Relaxed structures from a DFT study of Au on Ga's site in Ga2O3 (C2/m)

They can include metastable forms and reference structures, such as a clean host or a free molecule. Learned potentials proposed many of the starting structures, and made any amorphous part.

A periodic cell (AuGa31O48, charge +1, atomic moments summing to 0.9 μB), relaxed in r2SCAN:
80
Lattice="7.5168 1.5199 -5.6385 -6.1282 7.5993 -0.0024 4.7396 7.5993 5.6432" pbc="T T T"
O 3.408 6.072 -5.303
Ga 5.297 3.015 -4.607
Ga 5.289 5.992 -4.573
O 7.21 3.041 -4.262
O 1.084 7.606 -4.25
Ga 8.213 4.557 -3.965
Ga 2.092 6.088 -3.975
Ga 2.049 9.124 -3.927
O 4.935 1.506 -3.45
O 4.916 4.503 -3.422
O 4.816 7.401 -3.338
O 2.523 3.083 -2.224
O 2.509 6.097 -2.189
O 8.711 7.587 -2.181
O 2.578 9.122 -2.182
O 2.597 12.156 -2.202
Ga 5.424 4.551 -1.658
Ga -0.675 6.095 -1.679
Ga -0.683 9.15 -1.704
Ga 5.422 7.559 -1.605
Ga 5.434 10.626 -1.627
O 6.412 9.093 -1.409
O 0.321 10.65 -1.389
O 6.418 12.155 -1.401
O 0.271 4.568 -1.339
O 6.437 6.053 -1.347
O 0.265 7.626 -1.306
Ga 2.185 1.576 -1.096
Ga 2.188 4.58 -1.041
Ga 8.339 6.07 -1.028
Ga 2.199 7.608 -1.02
Ga 8.323 9.108 -1.038
Ga 2.215 10.649 -1.031
O -2.06 9.303 -0.456
O 4.084 4.602 -0.357
O -2.044 6.039 -0.337
O 4.082 7.603 -0.319
O 10.211 9.115 -0.348
O 4.098 10.635 -0.339
O 4.091 13.678 -0.338
O 8.143 10.63 0.341
O 2.018 3.057 0.354
O 2.022 6.088 0.368
O -4.115 7.609 0.374
O 8.156 7.597 0.361
O 2.033 9.127 0.365
O 2.043 12.156 0.362
Au -2.201 7.591 0.994
Ga -2.205 10.71 1.003
Ga 3.918 15.194 1.032
Ga 3.923 6.1 1.06
Ga 3.925 9.124 1.068
Ga 3.92 12.164 1.062
O -0.324 4.554 1.411
O 5.83 6.092 1.41
O 5.835 9.119 1.382
O -0.303 10.653 1.365
O 5.823 12.178 1.364
O -0.254 7.595 1.469
Ga 6.812 10.656 1.647
Ga 0.731 6.032 1.695
Ga 6.841 7.607 1.683
Ga 0.727 9.165 1.681
Ga 0.703 12.171 1.658
O 3.552 4.573 2.206
O 3.549 7.608 2.217
O -2.568 9.173 2.204
O 3.565 10.644 2.217
O 3.548 13.69 2.216
O 1.179 9.115 3.447
O 1.189 12.147 3.433
O 1.17 15.198 3.47
Ga 4.021 7.601 3.983
Ga 4.032 10.642 3.989
Ga -2.111 12.153 3.979
O 5.026 9.117 4.284
O -1.114 13.676 4.285
Ga 0.806 10.626 4.598
Ga 0.775 13.642 4.559
O 2.695 10.626 5.297

A periodic cell (AuGa63O96), relaxed in r2SCAN:
160
Lattice="0 -12.1589 0 10.8679 0 5.6456 -2.7772 -6.0795 11.2817" pbc="T T T"
O -0.3 -10.64 1.38
O -0.318 -7.595 1.39
O -0.301 -4.546 1.376
O -0.289 -1.516 1.367
Ga 0.686 -12.157 1.697
Ga 0.69 -9.109 1.658
Ga 0.683 -6.072 1.665
Ga 0.726 -3.029 1.678
O 3.579 -10.583 2.182
O 3.561 -7.632 2.189
O 3.531 -4.678 2.221
O 3.25 -1.932 2.402
O 1.171 -9.128 3.433
O 1.15 -6.092 3.441
O 1.185 -12.157 3.454
O 1.036 -3.067 3.474
Ga 4.04 -10.676 3.987
Ga 4.025 -7.626 3.963
Ga 4.029 -4.585 3.982
Ga 3.996 -1.604 3.998
O 5.003 -12.223 4.22
O 5.025 -9.148 4.264
O 5.026 -6.11 4.28
O 5.052 -3.09 4.318
Ga 0.801 -13.685 4.606
Ga 6.92 -12.182 4.608
Ga 0.805 -10.64 4.602
Ga 6.934 -9.13 4.61
Ga 0.802 -7.608 4.59
Ga 6.931 -6.094 4.607
Ga 0.78 -4.58 4.609
Ga 6.942 -3.063 4.622
O 2.677 -13.685 5.328
O 8.818 -12.163 5.298
O 2.7 -10.646 5.287
O 8.821 -9.131 5.297
O 2.696 -7.604 5.284
O 8.812 -6.084 5.303
O 2.683 -4.553 5.276
O 8.825 -3.044 5.306
O 0.63 -12.152 6.001
O 6.753 -10.656 5.997
O 0.64 -9.121 5.994
O 6.763 -7.615 6.003
O 0.636 -6.091 6
O 6.774 -4.575 6.012
O 0.618 -3.045 6.003
O 6.767 -1.523 6.007
Ga 2.513 -12.171 6.702
Ga 8.653 -10.644 6.69
Ga 2.526 -9.124 6.687
Ga 8.651 -7.605 6.695
Ga 2.532 -6.083 6.67
Ga 8.662 -4.564 6.704
Ga 2.514 -3.04 6.683
Ga 8.66 -1.522 6.698
O 4.43 -12.161 7.008
O -1.707 -10.618 7.009
O 4.431 -9.119 7.02
O -1.697 -7.587 7.027
O 4.433 -6.078 7.029
O -1.706 -4.566 7.02
O 4.43 -3.037 7.032
Ga -0.75 -15.17 7.256
Ga 5.429 -13.677 7.311
Ga -0.712 -12.139 7.297
Ga 5.424 -10.642 7.31
Ga -0.699 -9.108 7.295
Ga 5.429 -7.599 7.307
Ga -0.691 -6.071 7.313
Ga 5.431 -4.556 7.306
O 8.299 -12.159 7.85
O 2.166 -10.638 7.848
O 2.17 -7.595 7.848
O 2.173 -4.567 7.817
O 2.152 -13.686 7.861
O 8.281 -9.127 7.85
O 8.282 -6.088 7.854
O 8.298 -3.04 7.856
O -0.341 -15.119 9.022
O 5.937 -13.657 9.075
O -0.241 -12.135 9.067
O 5.903 -10.627 9.08
O -0.207 -9.115 9.066
O 5.876 -7.59 9.088
O -0.214 -6.077 9.094
O 5.902 -4.565 9.082
Ga 2.647 -13.665 9.622
Ga 8.751 -12.158 9.628
Ga 2.624 -10.631 9.628
Ga 8.761 -9.13 9.622
Ga 2.654 -7.584 9.616
Ga 8.748 -6.098 9.626
Ga 2.673 -4.5 9.575
Ga 8.786 -3.044 9.624
O 3.692 -15.158 9.882
O 9.757 -13.668 9.916
O 3.642 -12.141 9.902
O 9.765 -10.644 9.909
O 3.624 -9.111 9.925
O 9.757 -7.612 9.919
O 9.735 -4.584 9.939
O 3.6 -6.047 9.963
Ga -0.568 -16.647 10.169
Ga 5.576 -15.184 10.226
Ga -0.622 -13.646 10.227
Ga 5.543 -12.147 10.238
Ga -0.601 -10.637 10.235
Ga 5.538 -9.116 10.243
Ga -0.609 -7.621 10.215
Ga 5.531 -6.071 10.248
O 1.271 -16.36 10.701
O 7.441 -15.197 10.931
O 1.297 -13.608 10.907
O 7.419 -12.136 10.931
O 1.295 -10.64 10.939
O 7.426 -9.111 10.93
O 7.417 -6.09 10.936
O 1.304 -7.657 10.958
O -0.78 -15.161 11.619
O 5.381 -13.671 11.634
O -0.775 -12.158 11.625
O 5.363 -10.624 11.642
O -0.779 -9.144 11.595
O 5.367 -7.602 11.643
O -0.748 -6.06 11.639
O 5.382 -4.557 11.638
Ga 1.154 -15.158 12.237
Ga 7.246 -13.667 12.331
Ga 1.136 -12.192 12.312
Ga 7.252 -10.629 12.331
Ga 7.264 -7.593 12.331
Au 1.162 -6.111 12.304
Ga 7.263 -4.559 12.329
Ga 1.096 -9.208 12.399
O 3.064 -15.2 12.639
O 9.141 -13.64 12.626
O 3.052 -12.172 12.657
O 3.023 -9.133 12.702
O 3.113 -6.097 12.75
Ga 4.081 -16.693 12.966
Ga 4.055 -13.68 12.951
Ga 4.038 -10.653 12.96
Ga 4.08 -7.655 12.981
O 6.9 -15.198 13.49
O 6.875 -12.146 13.485
O 6.888 -9.106 13.488
O 6.89 -6.076 13.491
O 4.521 -16.732 14.741
O 4.522 -13.694 14.727
O 4.531 -10.657 14.73
O 4.548 -7.624 14.748
Ga 7.379 -15.199 15.265
Ga 7.345 -12.145 15.257
Ga 7.361 -9.115 15.264
Ga 7.364 -6.073 15.264
O 8.358 -10.633 15.529
O 8.366 -7.593 15.546
O 8.377 -16.723 15.557
O 8.336 -13.659 15.553

A periodic cell (AuGa63O96, charge +2), relaxed in r2SCAN:
160
Lattice="0 -12.1589 0 10.8679 0 5.6456 -2.7772 -6.0795 11.2817" pbc="T T T"
O -0.298 -10.632 1.365
O -0.293 -7.598 1.373
O -0.292 -4.556 1.374
O -0.299 -1.523 1.365
Ga 0.629 -12.157 1.731
Ga 0.7 -9.113 1.662
Ga 0.698 -6.076 1.667
Ga 0.701 -3.04 1.662
O 3.568 -10.619 2.206
O 3.545 -7.59 2.221
O 3.545 -4.568 2.221
O 3.568 -1.54 2.206
O 1.206 -9.132 3.429
O 1.187 -6.08 3.437
O 1.206 -3.028 3.429
O 1.217 -12.16 3.451
Ga 4.052 -10.64 4.038
Ga 4.038 -7.591 3.995
Ga 4.039 -4.568 3.994
Ga 4.052 -1.518 4.038
O 5.044 -12.159 4.229
O 5.034 -9.118 4.245
O 5.034 -3.041 4.245
O 5.04 -6.08 4.274
Ga 0.812 -13.683 4.607
Ga 6.952 -12.16 4.618
Ga 0.812 -10.637 4.606
Ga 6.946 -9.111 4.614
Ga 0.823 -7.603 4.587
Ga 6.954 -6.081 4.601
Ga 0.822 -4.558 4.588
Ga 6.947 -3.05 4.614
O 2.702 -13.674 5.297
O 8.824 -12.16 5.303
O 2.702 -10.641 5.297
O 8.825 -9.119 5.302
O 2.705 -7.6 5.295
O 8.834 -6.08 5.298
O 2.705 -4.556 5.294
O 8.825 -3.041 5.302
O 0.647 -12.158 5.997
O 6.759 -10.639 5.998
O 0.653 -9.12 5.989
O 6.77 -7.599 5.998
O 0.653 -6.079 5.996
O 6.771 -4.561 5.998
O 0.653 -3.038 5.989
O 6.759 -1.52 5.998
Ga 2.522 -12.158 6.707
Ga 8.646 -10.634 6.7
Ga 2.531 -9.117 6.689
Ga 8.66 -7.597 6.699
Ga 2.535 -6.077 6.669
Ga 8.661 -4.563 6.7
Ga 2.531 -3.039 6.689
Ga 8.645 -1.525 6.7
O -1.687 -13.678 7.021
O 4.436 -12.155 7.005
O -1.688 -10.635 7.021
O 4.436 -9.113 7.02
O -1.673 -7.595 7.047
O 4.432 -6.075 7.044
O -1.673 -4.56 7.047
O 4.436 -3.039 7.021
Ga -0.683 -15.189 7.29
Ga 5.432 -13.674 7.316
Ga -0.693 -12.156 7.299
Ga 5.432 -10.635 7.315
Ga -0.682 -9.123 7.289
Ga 5.442 -7.594 7.307
Ga -0.667 -6.077 7.311
Ga 5.443 -4.556 7.307
O 2.155 -7.59 7.846
O 2.154 -4.565 7.846
O 2.168 -13.683 7.852
O 8.308 -12.159 7.854
O 2.167 -10.632 7.852
O 8.297 -9.117 7.855
O 8.302 -6.08 7.858
O 8.297 -3.043 7.856
O -0.188 -15.189 9.072
O 5.912 -13.677 9.085
O -0.205 -12.159 9.073
O 5.911 -10.64 9.085
O -0.188 -9.129 9.072
O 5.892 -7.599 9.088
O -0.226 -6.08 9.116
O 5.894 -4.56 9.088
Ga 2.655 -13.673 9.617
Ga 8.768 -12.163 9.633
Ga 2.655 -10.646 9.617
Ga 8.781 -9.125 9.626
Ga 2.71 -7.599 9.575
Ga 8.795 -6.084 9.627
Ga 2.708 -4.558 9.575
Ga 8.782 -3.043 9.626
O 3.643 -15.194 9.931
O 9.782 -13.678 9.902
O 3.647 -12.159 9.916
O 9.782 -10.647 9.902
O 3.642 -9.124 9.931
O 9.786 -7.609 9.917
O 9.785 -4.558 9.916
O 3.638 -6.078 9.978
Ga -0.632 -16.674 10.179
Ga 5.571 -15.193 10.242
Ga -0.583 -13.663 10.226
Ga 5.559 -12.16 10.245
Ga -0.582 -10.654 10.227
Ga 5.569 -9.126 10.242
Ga -0.632 -7.645 10.179
Ga 5.58 -6.08 10.245
O 1.323 -16.715 10.929
O 7.45 -15.204 10.939
O 1.313 -13.68 10.929
O 7.44 -12.16 10.942
O 1.313 -10.638 10.93
O 7.449 -9.117 10.938
O 1.324 -7.602 10.928
O 7.457 -6.082 10.936
O -0.728 -15.221 11.631
O 5.383 -13.683 11.642
O -0.739 -12.159 11.636
O 5.383 -10.637 11.641
O -0.726 -9.097 11.631
O 5.389 -7.597 11.642
O 5.389 -4.564 11.642
O -0.754 -6.08 11.673
Ga 1.151 -15.115 12.319
Ga 7.27 -13.678 12.339
Ga 1.138 -12.158 12.335
Ga 7.27 -10.641 12.339
Ga 1.153 -9.203 12.319
Ga 7.291 -7.601 12.331
Au 1.154 -6.079 12.26
Ga 7.291 -4.562 12.331
O 3.045 -15.196 12.664
O 3.04 -12.159 12.663
O 3.046 -9.122 12.664
O 3.09 -6.08 12.727
Ga 4.102 -16.67 12.969
Ga 4.055 -13.668 12.951
Ga 4.056 -10.65 12.951
Ga 4.102 -7.649 12.97
O 6.902 -15.206 13.489
O 6.909 -12.159 13.497
O 6.901 -9.114 13.489
O 6.904 -6.082 13.484
O 4.535 -16.718 14.737
O 4.526 -13.683 14.723
O 4.526 -10.637 14.723
O 4.535 -7.601 14.738
Ga 7.36 -15.194 15.263
Ga 7.389 -12.162 15.269
Ga 7.361 -9.131 15.263
Ga 7.352 -6.084 15.257
O 8.358 -16.724 15.56
O 8.386 -13.689 15.551
O 8.387 -10.635 15.552
O 8.359 -7.601 15.559

A periodic cell (AuGa63O96, charge -2), relaxed in r2SCAN:
160
Lattice="0 -12.1589 0 10.8679 0 5.6456 -2.7772 -6.0795 11.2817" pbc="T T T"
O -0.297 -10.616 1.385
O -0.305 -7.595 1.383
O -0.306 -4.564 1.382
O -0.299 -1.541 1.382
Ga 0.704 -12.158 1.631
Ga 0.726 -9.108 1.668
Ga 0.699 -6.078 1.654
Ga 0.721 -3.049 1.666
Au 3.379 -12.155 1.97
O 3.573 -7.548 2.17
O 3.575 -4.607 2.17
O 3.349 -10.165 2.374
O 3.367 -1.984 2.378
O 1.163 -6.078 3.432
O 0.948 -12.159 3.479
O 1.068 -9.102 3.466
O 1.069 -3.053 3.463
Ga 4.031 -7.613 3.938
Ga 4.033 -4.55 3.937
Ga 4.057 -10.636 4.028
Ga 4.065 -1.527 4.034
O 5.056 -9.105 4.317
O 5.022 -6.082 4.263
O 5.058 -3.06 4.325
O 5.083 -12.159 4.396
Ga 0.769 -13.689 4.616
Ga 6.992 -12.16 4.588
Ga 0.769 -10.629 4.616
Ga 6.952 -9.116 4.608
Ga 0.795 -7.588 4.599
Ga 6.922 -6.082 4.608
Ga 0.795 -4.568 4.597
Ga 6.955 -3.049 4.607
O 2.682 -13.666 5.302
O 8.861 -12.162 5.296
O 2.679 -10.649 5.302
O 8.834 -9.108 5.299
O 2.699 -7.608 5.267
O 8.815 -6.082 5.297
O 2.699 -4.544 5.265
O 8.833 -3.056 5.297
O 0.621 -12.159 6.026
O 6.8 -10.637 6.017
O 0.629 -9.113 6.01
O 6.773 -7.595 6.005
O 0.646 -6.077 5.982
O 6.775 -4.568 6.007
O 0.629 -3.043 6.008
O 6.801 -1.523 6.018
Ga 2.519 -12.157 6.692
Ga 8.68 -10.635 6.698
Ga 2.526 -9.116 6.686
Ga 8.664 -7.598 6.693
Ga 2.538 -6.077 6.683
Ga 8.664 -4.565 6.693
Ga 2.527 -3.036 6.685
Ga 8.678 -1.528 6.698
O -1.721 -13.67 7.008
O -1.72 -10.638 7.01
O 4.441 -9.128 7.019
O -1.707 -7.591 6.982
O 4.445 -6.075 6.999
O -1.708 -4.56 6.981
O 4.442 -3.023 7.023
O 4.435 -12.156 7.055
Ga -0.725 -15.192 7.293
Ga 5.453 -13.67 7.307
Ga -0.722 -12.154 7.309
Ga 5.452 -10.64 7.305
Ga -0.723 -9.115 7.296
Ga 5.429 -7.599 7.303
Ga -0.703 -6.074 7.283
Ga 5.43 -4.551 7.303
O 2.166 -13.678 7.848
O 2.168 -10.636 7.847
O 2.2 -7.597 7.835
O 8.286 -6.081 7.848
O 2.2 -4.555 7.834
O 8.288 -3.05 7.85
O 8.314 -12.16 7.851
O 8.289 -9.112 7.85
O -0.259 -15.174 9.048
O -0.147 -6.078 9.013
O 5.928 -13.678 9.078
O -0.246 -12.157 9.071
O 5.925 -10.634 9.078
O -0.255 -9.142 9.05
O 5.909 -7.589 9.073
O 5.908 -4.565 9.074
Ga 2.654 -13.682 9.612
Ga 8.776 -12.161 9.626
Ga 2.655 -10.634 9.612
Ga 8.756 -9.104 9.621
Ga 2.604 -7.598 9.644
Ga 8.738 -6.081 9.623
Ga 2.605 -4.555 9.643
Ga 8.755 -3.057 9.62
O 3.652 -15.199 9.891
O 3.651 -12.158 9.891
O 3.652 -9.115 9.889
O 9.747 -7.584 9.92
O 3.618 -6.077 9.896
O 9.746 -4.576 9.919
O 9.721 -13.698 9.956
O 9.721 -10.623 9.957
Ga -0.556 -16.732 10.228
Ga 5.545 -15.203 10.235
Ga -0.612 -13.678 10.222
Ga 5.55 -12.156 10.23
Ga -0.612 -10.637 10.225
Ga 5.544 -9.109 10.234
Ga -0.555 -7.583 10.229
Ga 5.516 -6.078 10.247
O 1.265 -16.532 10.861
O 7.424 -15.203 10.925
O 1.31 -13.631 10.897
O 7.428 -12.158 10.923
O 1.311 -10.683 10.899
O 7.424 -9.113 10.925
O 1.266 -7.781 10.864
O 7.413 -6.079 10.929
O -1.028 -6.079 11.38
O -0.792 -15.137 11.595
O 5.373 -13.675 11.623
O -0.769 -12.156 11.61
O 5.374 -10.642 11.621
O -0.79 -9.177 11.599
O 5.378 -7.61 11.624
O 5.378 -4.547 11.625
Ga 1.163 -15.161 12.238
Ga 1.165 -9.152 12.242
Ga 7.25 -13.677 12.312
Ga 1.152 -12.157 12.294
Ga 7.251 -10.64 12.311
Ga 7.246 -7.596 12.33
Ga 7.245 -4.563 12.331
O 3.077 -12.158 12.644
O 3.066 -15.194 12.67
O 3.069 -9.125 12.669
O 3.103 -6.079 12.718
Ga 4.042 -16.738 12.953
Ga 4.059 -13.68 12.952
Ga 4.061 -10.638 12.952
Ga 4.042 -7.579 12.953
O 6.875 -15.187 13.467
O 6.872 -12.159 13.469
O 6.874 -9.132 13.467
O 6.898 -6.08 13.491
O 4.555 -16.696 14.737
O 4.537 -13.671 14.728
O 4.537 -10.652 14.728
O 4.554 -7.625 14.738
Ga 7.359 -15.191 15.24
Ga 7.341 -12.162 15.243
Ga 7.36 -9.133 15.24
Ga 7.428 -6.083 15.266
O 8.376 -16.686 15.454
O 8.343 -13.667 15.523
O 8.344 -10.656 15.523
O 8.378 -7.637 15.454

A periodic cell (AuGa63O96, charge -1, atomic moments summing to 1 μB), relaxed in r2SCAN:
160
Lattice="0 -12.1589 0 10.8679 0 5.6456 -2.7772 -6.0795 11.2817" pbc="T T T"
O -0.309 -10.63 1.394
O -0.316 -7.592 1.396
O -0.302 -4.548 1.386
O -0.298 -1.521 1.386
Ga 0.695 -12.153 1.666
Ga 0.697 -9.11 1.666
Ga 0.688 -6.071 1.666
Ga 0.73 -3.028 1.681
O 3.57 -7.595 2.193
O 3.551 -4.656 2.201
O 3.446 -10.44 2.28
O 3.228 -1.953 2.397
O 1.164 -12.158 3.444
O 1.137 -9.113 3.449
O 1.153 -6.086 3.444
O 1.028 -3.068 3.481
Ga 4.034 -10.635 3.993
Ga 4.035 -7.611 3.964
Ga 4.027 -4.565 3.965
Ga 3.997 -1.577 3.978
O 5.004 -12.193 4.221
O 5.042 -9.119 4.304
O 5.027 -6.088 4.282
O 5.05 -3.068 4.316
Ga 0.802 -13.681 4.603
Ga 6.927 -12.171 4.6
Ga 0.81 -10.64 4.597
Ga 6.941 -9.117 4.621
Ga 0.802 -7.602 4.598
Ga 6.929 -6.085 4.609
Ga 0.783 -4.578 4.615
Ga 6.942 -3.058 4.626
O 2.682 -13.679 5.322
O 8.827 -12.162 5.304
O 2.696 -10.643 5.305
O 8.827 -9.119 5.307
O 2.7 -7.603 5.282
O 8.811 -6.082 5.305
O 2.69 -4.551 5.277
O 8.829 -3.049 5.31
O 0.628 -12.156 6.003
O 6.761 -10.654 6.006
O 0.636 -9.12 6
O 6.769 -7.604 6.01
O 0.642 -6.087 5.999
O 6.776 -4.569 6.014
O 0.624 -3.046 6.013
O 6.77 -1.517 6.01
Ga 2.514 -12.171 6.702
Ga 8.657 -10.643 6.695
Ga 2.524 -9.128 6.691
Ga 8.657 -7.602 6.7
Ga 2.538 -6.086 6.676
Ga 8.667 -4.561 6.704
Ga 2.52 -3.042 6.685
Ga 8.665 -1.522 6.698
O -1.721 -13.655 6.988
O 4.431 -12.162 7.014
O -1.711 -10.634 7
O 4.433 -9.125 7.029
O -1.695 -7.591 7.009
O 4.441 -6.083 7.024
O -1.701 -4.57 7.009
O 4.435 -3.039 7.032
Ga -0.736 -15.181 7.276
Ga 5.433 -13.678 7.31
Ga -0.711 -12.149 7.3
Ga 5.429 -10.646 7.312
Ga -0.709 -9.119 7.293
Ga 5.43 -7.605 7.31
Ga -0.69 -6.078 7.31
Ga 5.432 -4.56 7.308
O 2.184 -7.603 7.842
O 2.191 -4.569 7.825
O 2.159 -13.689 7.862
O 8.294 -12.159 7.853
O 2.165 -10.645 7.855
O 8.281 -9.123 7.855
O 8.283 -6.083 7.852
O 8.292 -3.04 7.858
O -0.331 -15.15 9.041
O 5.934 -13.667 9.076
O -0.246 -12.153 9.069
O 5.915 -10.64 9.08
O -0.247 -9.135 9.057
O 5.894 -7.593 9.085
O -0.193 -6.083 9.072
O 5.907 -4.574 9.08
Ga 2.644 -13.684 9.629
Ga 8.755 -12.158 9.627
Ga 2.635 -10.642 9.629
Ga 8.774 -9.129 9.622
Ga 2.638 -7.614 9.624
Ga 8.746 -6.095 9.624
Ga 2.659 -4.527 9.601
Ga 8.79 -3.043 9.623
O 3.688 -15.179 9.886
O 9.756 -13.667 9.926
O 3.646 -12.159 9.897
O 9.766 -10.646 9.917
O 3.65 -9.13 9.909
O 9.756 -7.604 9.921
O 3.605 -6.075 9.948
O 9.737 -4.585 9.939
Ga -0.57 -16.692 10.209
Ga 5.575 -15.194 10.227
Ga -0.618 -13.668 10.235
Ga 5.543 -12.156 10.239
Ga -0.607 -10.645 10.232
Ga 5.552 -9.122 10.238
Ga -0.587 -7.613 10.232
Ga 5.526 -6.081 10.252
O 1.269 -16.382 10.737
O 7.447 -15.195 10.927
O 1.3 -13.622 10.915
O 7.421 -12.147 10.93
O 1.3 -10.668 10.927
O 7.439 -9.125 10.927
O 1.285 -7.78 10.885
O 7.422 -6.091 10.934
O -0.79 -15.15 11.619
O 5.381 -13.677 11.634
O -0.777 -12.163 11.623
O 5.369 -10.634 11.639
O -0.794 -9.169 11.594
O 5.394 -7.624 11.632
O -0.841 -6.069 11.563
O 5.402 -4.545 11.628
Ga 1.144 -15.177 12.282
Ga 7.25 -13.674 12.327
Ga 1.143 -12.182 12.303
Ga 7.252 -10.637 12.328
Ga 1.112 -9.18 12.35
Ga 7.271 -7.599 12.327
Ga 7.271 -4.563 12.325
Au 1.177 -6.103 12.391
O 3.071 -15.203 12.664
O 3.064 -12.166 12.654
O 3.043 -9.119 12.702
O 3.231 -6.087 12.766
Ga 4.117 -16.685 12.979
Ga 4.056 -13.678 12.955
Ga 4.043 -10.645 12.959
Ga 4.117 -7.647 12.988
O 6.895 -15.201 13.484
O 6.875 -12.155 13.481
O 6.892 -9.116 13.484
O 6.895 -6.081 13.489
O 4.529 -13.681 14.732
O 4.534 -10.651 14.732
O 4.555 -16.706 14.763
O 4.572 -7.63 14.765
Ga 7.371 -15.204 15.261
Ga 7.341 -12.157 15.255
Ga 7.364 -9.122 15.261
Ga 7.375 -6.083 15.266
O 8.369 -16.72 15.533
O 8.335 -13.667 15.547
O 8.348 -10.648 15.528
O 8.369 -7.607 15.524

A periodic cell (AuGa63O96, charge +1, atomic moments summing to 0.9 μB), relaxed in r2SCAN:
160
Lattice="0 -12.1589 0 10.8679 0 5.6456 -2.7772 -6.0795 11.2817" pbc="T T T"
O -0.296 -10.634 1.37
O -0.299 -7.595 1.376
O -0.294 -4.554 1.373
O -0.294 -1.516 1.366
Ga 0.661 -12.155 1.71
Ga 0.701 -9.11 1.657
Ga 0.699 -6.074 1.662
Ga 0.705 -3.036 1.663
O 3.573 -10.593 2.199
O 3.562 -7.611 2.201
O 3.546 -4.609 2.221
O 3.443 -1.71 2.294
O 1.208 -12.153 3.447
O 1.191 -9.125 3.428
O 1.178 -6.082 3.434
O 1.161 -3.04 3.438
Ga 4.052 -10.656 4.011
Ga 4.04 -7.614 3.976
Ga 4.045 -4.584 3.989
Ga 4.045 -1.564 4.03
O 5.033 -12.187 4.222
O 5.038 -9.135 4.255
O 5.042 -6.101 4.272
O 5.052 -3.072 4.284
Ga 0.818 -13.679 4.599
Ga 6.946 -12.168 4.606
Ga 0.816 -10.634 4.6
Ga 6.948 -9.119 4.607
Ga 0.82 -7.6 4.587
Ga 6.951 -6.087 4.601
Ga 0.816 -4.561 4.591
Ga 6.953 -3.056 4.613
O 2.701 -13.678 5.307
O 8.828 -12.158 5.296
O 2.708 -10.639 5.29
O 8.83 -9.122 5.296
O 2.709 -7.599 5.286
O 8.83 -6.082 5.297
O 2.705 -4.557 5.282
O 8.831 -3.041 5.301
O 0.645 -12.153 5.994
O 6.765 -10.646 5.993
O 0.654 -9.117 5.99
O 6.774 -7.605 5.997
O 0.651 -6.08 5.992
O 6.779 -4.567 6.002
O 0.646 -3.035 5.987
O 6.769 -1.519 5.997
Ga 2.527 -12.154 6.697
Ga 8.655 -10.637 6.692
Ga 2.536 -9.113 6.686
Ga 8.662 -7.598 6.695
Ga 2.538 -6.074 6.668
Ga 8.665 -4.563 6.699
Ga 2.531 -3.032 6.683
Ga 8.656 -1.52 6.695
O -1.696 -13.66 7.002
O 4.441 -12.151 7.004
O -1.691 -10.624 7.012
O 4.442 -9.11 7.019
O -1.679 -7.588 7.032
O 4.439 -6.071 7.031
O -1.68 -4.559 7.027
O 4.441 -3.033 7.022
Ga -0.701 -15.179 7.273
Ga 5.439 -13.67 7.311
Ga -0.696 -12.145 7.296
Ga 5.437 -10.632 7.309
Ga -0.685 -9.113 7.29
Ga 5.442 -7.59 7.304
Ga -0.672 -6.072 7.307
Ga 5.444 -4.551 7.304
O 8.307 -12.156 7.85
O 2.174 -10.628 7.849
O 2.171 -7.587 7.846
O 2.169 -4.557 7.826
O 2.17 -13.674 7.85
O 8.296 -9.12 7.85
O 8.3 -6.082 7.854
O 8.302 -3.038 7.851
O -0.234 -15.156 9.044
O 5.929 -13.664 9.078
O -0.216 -12.143 9.069
O 5.915 -10.628 9.079
O -0.197 -9.118 9.068
O 5.893 -7.589 9.085
O -0.215 -6.078 9.1
O 5.907 -4.556 9.082
Ga 2.661 -13.659 9.614
Ga 8.77 -12.158 9.627
Ga 2.65 -10.629 9.62
Ga 8.779 -9.123 9.622
Ga 2.684 -7.583 9.595
Ga 8.783 -6.084 9.625
Ga 2.69 -4.521 9.571
Ga 8.787 -3.038 9.621
O 3.671 -15.17 9.899
O 9.78 -13.671 9.905
O 3.652 -12.141 9.908
O 9.78 -10.642 9.905
O 3.64 -9.107 9.924
O 9.779 -7.605 9.914
O 9.775 -4.562 9.917
O 3.624 -6.056 9.966
Ga -0.588 -16.66 10.174
Ga 5.574 -15.184 10.232
Ga -0.59 -13.655 10.224
Ga 5.56 -12.15 10.238
Ga -0.585 -10.641 10.23
Ga 5.561 -9.116 10.239
Ga -0.614 -7.629 10.197
Ga 5.561 -6.07 10.241
O 1.301 -16.543 10.815
O 7.45 -15.196 10.932
O 1.313 -13.647 10.913
O 7.438 -12.147 10.934
O 1.313 -10.635 10.933
O 7.444 -9.109 10.932
O 1.316 -7.635 10.937
O 7.445 -6.078 10.933
O -0.748 -15.188 11.622
O 5.388 -13.672 11.635
O -0.746 -12.154 11.629
O 5.382 -10.628 11.637
O -0.748 -9.116 11.617
O 5.384 -7.593 11.64
O 5.392 -4.556 11.636
O -0.752 -6.069 11.654
Ga 1.158 -15.14 12.272
Ga 7.267 -13.669 12.332
Ga 1.143 -12.172 12.324
Ga 7.268 -10.631 12.332
Ga 1.133 -9.201 12.35
Ga 7.282 -7.592 12.329
Au 1.161 -6.087 12.271
Ga 7.284 -4.556 12.329
O 3.059 -15.198 12.649
O 3.052 -12.162 12.659
O 3.044 -9.125 12.677
O 3.104 -6.087 12.739
Ga 4.061 -13.673 12.947
Ga 4.096 -16.682 12.963
Ga 4.057 -10.649 12.951
Ga 4.096 -7.647 12.971
O 6.908 -15.198 13.487
O 6.902 -12.15 13.489
O 6.903 -9.107 13.488
O 6.905 -6.074 13.486
O 4.535 -16.723 14.733
O 4.53 -13.687 14.721
O 4.535 -10.646 14.722
O 4.546 -7.612 14.738
Ga 7.377 -15.194 15.262
Ga 7.376 -12.154 15.262
Ga 7.369 -9.121 15.262
Ga 7.367 -6.074 15.258
O 8.374 -13.674 15.546
O 8.379 -10.633 15.542
O 8.38 -16.719 15.553
O 8.369 -7.594 15.554
